Relaxed structures: Ca2BN2F

In Ca2BN2F, one B atom in 8 was replaced by Si or Ni. All runs used one cell of 48 atoms, in which the atoms and the lattice relaxed.

Ca2BN2F (Pnma), relaxed in HSE06:
{"group": "Pnma", "cell": {"a": 9.167, "b": 3.657, "c": 9.991}, "sites": [["B", "4c", 0.2359, 0.75, 0.8234], ["Ca", "4c", 0.0271, 0.75, 0.156], ["Ca", "4c", 0.1757, 0.75, 0.5262], ["F", "4c", 0.0402, 0.25, 0.605], ["N", "4c", 0.1545, 0.75, 0.9353], ["N", "4c", 0.1792, 0.25, 0.2167]]}

Ca2BN2F (Pnma), relaxed in r2SCAN+rVV10:
{"group": "Pnma", "cell": {"a": 9.122, "b": 3.634, "c": 9.909}, "sites": [["B", "4c", 0.2354, 0.25, 0.8249], ["Ca", "4c", 0.0245, 0.25, 0.1569], ["Ca", "4c", 0.1755, 0.25, 0.526], ["F", "4c", 0.041, 0.75, 0.6052], ["N", "4c", 0.1528, 0.25, 0.9374], ["N", "4c", 0.1778, 0.75, 0.218]]}

Si substituting for B in Ca2BN2F (Pnma), 1 in 8, spin-polarized, relaxed in HSE06:
48
Lattice="0 -7.3378 0 9.2077 0 -0.0346 -0.0378 3.6689 10.1241" pbc="T T T"
Ca 6.246 -6.421 0.117
Ca 6.239 -2.752 0.25
N 1.524 -6.421 0.614
N 1.469 -2.752 0.62
F 4.958 -4.552 0.957
F 4.958 -0.952 0.957
Ca 9.013 -4.549 1.513
Ca 9.013 -0.955 1.513
B 2.192 -6.421 1.779
B 2.161 -2.752 1.77
N 7.759 -6.421 2.002
N 7.557 -2.752 2.181
N 2.85 -2.752 2.898
N 2.875 0.917 2.913
Si 6.516 0.917 3.021
B 6.77 -2.752 3.249
Ca 4.219 -4.55 3.512
Ca 4.219 -0.953 3.512
F 0.315 -4.579 4.062
F 0.315 -0.924 4.062
N 6.009 -2.752 4.365
N 6.101 0.917 4.599
Ca 1.538 -2.752 4.83
Ca 1.551 0.917 4.814
Ca 7.571 -4.578 5.379
Ca 7.571 -0.926 5.379
N 3.141 -4.575 5.715
N 3.141 -0.928 5.715
F 8.807 -2.752 6.151
F 8.825 0.917 6.15
Ca 4.824 -2.752 6.62
Ca 4.825 0.917 6.688
B 2.4 -4.58 6.838
B 2.4 -0.923 6.838
N 6.217 -4.563 7.276
N 6.217 -0.94 7.276
N 1.629 -0.92 7.91
N 1.629 2.755 7.91
B 7.026 -0.903 8.319
B 7.026 2.737 8.319
Ca 0.241 0.917 8.532
Ca 0.252 -2.752 8.566
F 4.207 -2.752 8.994
F 4.21 0.917 9.009
N 7.795 -0.889 9.421
N 7.795 2.724 9.421
Ca 2.979 -0.921 9.804
Ca 2.979 2.756 9.804

Si substituting for B in Ca2BN2F (Pnma), 1 in 8, spin-polarized, relaxed in PBEsol:
48
Lattice="0 -7.2669 0 9.1378 0 -0.0393 -0.043 3.6335 10.0374" pbc="T T T"
Ca 6.198 -6.359 0.107
Ca 6.196 -2.725 0.247
N 1.498 -6.359 0.584
N 1.452 -2.725 0.583
F 4.926 -4.511 0.959
F 4.926 -0.939 0.959
Ca 8.967 -4.503 1.5
Ca 8.967 -0.947 1.5
B 2.147 -2.725 1.742
B 2.176 -6.359 1.754
N 7.723 -6.359 1.969
N 7.517 -2.725 2.16
N 2.836 -2.725 2.879
N 2.87 0.908 2.891
Si 6.463 0.908 2.987
B 6.715 -2.725 3.228
Ca 4.206 -4.505 3.476
Ca 4.206 -0.945 3.476
F 0.316 -4.536 4.02
F 0.316 -0.915 4.02
N 5.946 -2.725 4.35
N 6.039 0.908 4.577
Ca 1.524 -2.725 4.793
Ca 1.539 0.908 4.773
Ca 7.507 -4.533 5.327
Ca 7.507 -0.917 5.327
N 3.126 -4.533 5.643
N 3.126 -0.917 5.643
F 8.729 -2.725 6.099
F 8.746 0.908 6.093
Ca 4.764 -2.725 6.557
Ca 4.762 0.908 6.628
B 2.378 -4.537 6.771
B 2.378 -0.914 6.771
N 6.149 -4.519 7.206
N 6.149 -0.931 7.206
N 1.595 -0.913 7.844
N 1.595 2.729 7.844
B 6.969 -0.89 8.253
B 6.969 2.707 8.253
Ca 0.223 -2.725 8.494
Ca 0.216 0.908 8.458
F 4.161 -2.725 8.909
F 4.17 0.908 8.932
N 7.742 -0.877 9.362
N 7.742 2.694 9.362
Ca 2.95 -0.912 9.719
Ca 2.95 2.729 9.719

Si substituting for B in Ca2BN2F (Pnma), 1 in 8, spin-polarized, relaxed in r2SCAN:
48
Lattice="0 -7.3231 0 9.1905 0 -0.0364 -0.0398 3.6615 10.0771" pbc="T T T"
Ca 6.23 -6.408 0.117
Ca 6.229 -2.746 0.249
N 1.511 -6.408 0.59
N 1.463 -2.746 0.595
F 4.948 -4.542 0.963
F 4.948 -0.95 0.963
Ca 9.017 -4.538 1.518
Ca 9.017 -0.954 1.518
B 2.156 -2.746 1.746
B 2.185 -6.408 1.755
N 7.765 -6.408 2.001
N 7.552 -2.746 2.182
N 2.845 -2.746 2.876
N 2.873 0.915 2.889
Si 6.512 0.915 3.013
B 6.754 -2.746 3.245
Ca 4.227 -4.541 3.477
Ca 4.227 -0.952 3.477
F 0.318 -4.569 4.04
F 0.318 -0.923 4.04
N 5.986 -2.746 4.359
N 6.08 0.915 4.591
Ca 1.534 -2.746 4.812
Ca 1.545 0.915 4.792
Ca 7.556 -4.568 5.354
Ca 7.556 -0.925 5.354
N 3.146 -4.568 5.672
N 3.146 -0.924 5.672
F 8.783 -2.746 6.123
F 8.799 0.915 6.116
Ca 4.798 -2.746 6.59
Ca 4.797 0.915 6.661
B 2.398 -4.572 6.792
B 2.398 -0.92 6.792
N 6.195 -4.553 7.253
N 6.195 -0.939 7.253
N 1.614 -0.919 7.858
N 1.614 2.749 7.858
B 7.014 -0.9 8.293
B 7.014 2.731 8.293
Ca 0.232 -2.746 8.52
Ca 0.223 0.915 8.486
F 4.191 -2.746 8.953
F 4.197 0.915 8.973
N 7.786 -0.887 9.395
N 7.786 2.717 9.395
Ca 2.971 -0.919 9.754
Ca 2.971 2.75 9.754

Si substituting for B in Ca2BN2F (Pnma), 1 in 8, spin-polarized, relaxed in r2SCAN+rVV10:
48
Lattice="0 -7.2927 0 9.1566 0 -0.0412 -0.0451 3.6464 10.0397" pbc="T T T"
Ca 6.207 -6.381 0.116
Ca 6.207 -2.735 0.247
N 1.503 -6.381 0.577
N 1.458 -2.735 0.58
F 4.928 -4.522 0.965
F 4.928 -0.947 0.965
Ca 8.998 -4.519 1.512
Ca 8.998 -0.951 1.512
B 2.176 -6.381 1.742
B 2.15 -2.735 1.733
N 7.751 -6.381 1.996
N 7.533 -2.735 2.175
N 2.834 -2.735 2.865
N 2.863 0.912 2.876
Si 6.489 0.912 2.996
B 6.728 -2.735 3.233
Ca 4.218 -4.523 3.46
Ca 4.218 -0.947 3.46
F 0.315 -4.549 4.023
F 0.315 -0.92 4.023
N 5.955 -2.735 4.344
N 6.045 0.912 4.571
Ca 1.525 -2.735 4.797
Ca 1.535 0.912 4.775
Ca 7.524 -4.549 5.329
Ca 7.524 -0.921 5.329
N 3.137 -4.55 5.645
N 3.137 -0.919 5.645
F 8.743 -2.735 6.097
F 8.758 0.912 6.088
Ca 4.769 -2.735 6.563
Ca 4.766 0.912 6.632
B 2.385 -4.554 6.762
B 2.385 -0.916 6.762
N 6.163 -4.535 7.225
N 6.163 -0.935 7.225
N 1.595 -0.915 7.822
N 1.595 2.738 7.822
B 6.983 -0.895 8.263
B 6.983 2.718 8.263
Ca 0.214 -2.735 8.488
Ca 0.208 0.912 8.454
F 4.171 -2.735 8.914
F 4.178 0.912 8.937
N 7.755 -0.883 9.365
N 7.755 2.706 9.365
Ca 2.955 -0.915 9.713
Ca 2.955 2.738 9.713

Ni substituting for B in Ca2BN2F (Pnma), 1 in 8, spin-polarized, relaxed in HSE06:
48
Lattice="0 -7.3172 0 9.1962 0 -0.0301 -0.0327 3.6586 10.12" pbc="T T T"
Ca 6.194 -6.403 0.097
Ca 6.228 -2.744 0.277
N 1.511 -6.403 0.619
N 1.451 -2.744 0.653
F 4.965 -4.591 1.002
F 4.965 -0.897 1.002
Ca 9.017 -4.532 1.497
Ca 9.017 -0.956 1.497
B 2.194 -6.403 1.777
N 7.706 -6.403 1.842
B 2.186 -2.744 1.781
N 7.558 -2.744 2.181
N 2.924 -2.744 2.874
N 2.896 0.915 2.896
Ni 6.759 0.915 3.201
B 6.785 -2.744 3.257
Ca 4.297 -4.58 3.498
Ca 4.297 -0.908 3.498
F 0.323 -4.571 4.022
F 0.323 -0.917 4.022
N 6.036 -2.744 4.379
N 5.855 0.915 4.596
Ca 1.569 -2.744 4.781
Ca 1.567 0.915 4.794
Ca 7.556 -4.56 5.373
Ca 7.556 -0.928 5.373
N 3.113 -4.551 5.714
N 3.113 -0.937 5.714
F 8.812 -2.744 6.134
F 8.801 0.915 6.13
Ca 4.802 -2.744 6.603
Ca 4.76 0.915 6.735
B 2.381 -4.559 6.842
B 2.381 -0.929 6.842
N 6.197 -4.551 7.273
N 6.197 -0.937 7.273
N 1.63 -0.911 7.929
N 1.63 2.741 7.929
B 7.007 -0.887 8.315
B 7.007 2.717 8.315
Ca 0.234 0.915 8.525
Ca 0.244 -2.744 8.56
F 4.175 -2.744 8.985
F 4.21 0.915 9.074
N 7.778 -0.866 9.415
N 7.778 2.695 9.415
Ca 2.97 -0.922 9.825
Ca 2.97 2.751 9.825

Ni substituting for B in Ca2BN2F (Pnma), 1 in 8, spin-polarized, relaxed in PBEsol:
48
Lattice="0 -7.2518 0 9.1311 0 -0.0204 -0.0222 3.6259 10.0097" pbc="T T T"
Ca 6.147 -6.345 0.143
Ca 6.182 -2.719 0.28
N 1.478 -6.345 0.593
N 1.426 -2.719 0.619
F 4.928 -4.543 1.008
F 4.928 -0.896 1.008
Ca 8.961 -4.492 1.503
Ca 8.961 -0.947 1.503
B 2.176 -6.345 1.751
N 7.675 -6.345 1.841
B 2.171 -2.719 1.75
N 7.517 -2.719 2.163
N 2.928 -2.719 2.841
N 2.901 0.906 2.866
B 6.732 -2.719 3.24
Ni 6.722 0.906 3.183
Ca 4.299 -4.539 3.447
Ca 4.299 -0.9 3.447
F 0.345 -4.526 3.968
F 0.345 -0.913 3.968
N 5.977 -2.719 4.367
N 5.803 0.906 4.574
Ca 1.574 -2.719 4.73
Ca 1.567 0.906 4.743
Ca 7.517 -4.519 5.307
Ca 7.517 -0.919 5.307
N 3.116 -4.512 5.626
N 3.116 -0.927 5.626
F 8.752 -2.719 6.075
F 8.741 0.906 6.075
Ca 4.762 -2.719 6.531
Ca 4.704 0.906 6.675
B 2.375 -4.518 6.758
B 2.375 -0.921 6.758
N 6.145 -4.516 7.188
N 6.145 -0.923 7.188
N 1.61 -0.905 7.846
N 1.61 2.718 7.846
B 6.962 -0.879 8.238
B 6.962 2.692 8.238
Ca 0.221 0.906 8.434
Ca 0.224 -2.719 8.472
F 4.155 -2.719 8.896
F 4.178 0.906 8.984
N 7.737 -0.859 9.346
N 7.737 2.672 9.346
Ca 2.954 -0.916 9.725
Ca 2.954 2.729 9.725

Ni substituting for B in Ca2BN2F (Pnma), 1 in 8, spin-polarized, relaxed in r2SCAN:
48
Lattice="0 -7.3036 0 9.1816 0 -0.0227 -0.0247 3.6518 10.0596" pbc="T T T"
Ca 6.182 -6.391 0.134
Ca 6.216 -2.739 0.28
N 1.492 -6.391 0.599
N 1.437 -2.739 0.63
F 4.954 -4.576 1.011
F 4.954 -0.901 1.011
Ca 9.01 -4.526 1.515
Ca 9.01 -0.952 1.515
B 2.183 -6.391 1.754
B 2.179 -2.739 1.755
N 7.708 -6.391 1.863
N 7.551 -2.739 2.184
N 2.93 -2.739 2.843
N 2.9 0.913 2.866
Ni 6.754 0.913 3.2
B 6.769 -2.739 3.256
Ca 4.311 -4.571 3.454
Ca 4.311 -0.907 3.454
F 0.34 -4.558 3.994
F 0.34 -0.92 3.994
N 6.015 -2.739 4.377
N 5.836 0.913 4.586
Ca 1.577 -2.739 4.755
Ca 1.571 0.913 4.767
Ca 7.56 -4.552 5.339
Ca 7.56 -0.926 5.339
N 3.129 -4.544 5.662
N 3.129 -0.934 5.662
F 8.801 -2.739 6.101
F 8.79 0.913 6.1
Ca 4.79 -2.739 6.57
Ca 4.735 0.913 6.712
B 2.39 -4.551 6.788
B 2.39 -0.927 6.788
N 6.186 -4.547 7.238
N 6.186 -0.931 7.238
N 1.627 -0.91 7.869
N 1.627 2.736 7.869
B 7.002 -0.887 8.28
B 7.002 2.712 8.28
Ca 0.23 -2.739 8.505
Ca 0.225 0.913 8.472
F 4.176 -2.739 8.942
F 4.203 0.913 9.033
N 7.776 -0.867 9.381
N 7.776 2.692 9.381
Ca 2.971 -0.922 9.769
Ca 2.971 2.748 9.769

Ni substituting for B in Ca2BN2F (Pnma), 1 in 8, spin-polarized, relaxed in r2SCAN+rVV10:
48
Lattice="0 -7.2739 0 9.1483 0 -0.0222 -0.0241 3.6369 10.0226" pbc="T T T"
Ca 6.158 -6.365 0.131
Ca 6.193 -2.728 0.282
N 1.482 -6.365 0.591
N 1.431 -2.728 0.619
F 4.937 -4.559 1.013
F 4.937 -0.896 1.013
Ca 8.987 -4.508 1.513
Ca 8.987 -0.947 1.513
B 2.176 -6.365 1.744
B 2.173 -2.728 1.744
N 7.685 -6.365 1.851
N 7.531 -2.728 2.182
N 2.926 -2.728 2.83
N 2.896 0.909 2.854
B 6.745 -2.728 3.249
Ni 6.734 0.909 3.187
Ca 4.306 -4.552 3.44
Ca 4.306 -0.903 3.44
F 0.337 -4.541 3.976
F 0.337 -0.915 3.976
N 5.987 -2.728 4.368
N 5.818 0.909 4.575
Ca 1.57 -2.728 4.736
Ca 1.565 0.909 4.75
Ca 7.531 -4.534 5.321
Ca 7.531 -0.921 5.321
N 3.122 -4.526 5.633
N 3.122 -0.929 5.633
F 8.768 -2.728 6.081
F 8.757 0.909 6.081
Ca 4.763 -2.728 6.545
Ca 4.707 0.909 6.688
B 2.382 -4.532 6.758
B 2.382 -0.924 6.758
N 6.156 -4.528 7.216
N 6.156 -0.927 7.216
N 1.616 -0.907 7.837
N 1.616 2.726 7.837
B 6.976 -0.881 8.254
B 6.976 2.7 8.254
Ca 0.218 0.909 8.441
Ca 0.22 -2.728 8.475
F 4.158 -2.728 8.906
F 4.189 0.909 9.002
N 7.753 -0.862 9.354
N 7.753 2.68 9.354
Ca 2.961 -0.918 9.734
Ca 2.961 2.737 9.734
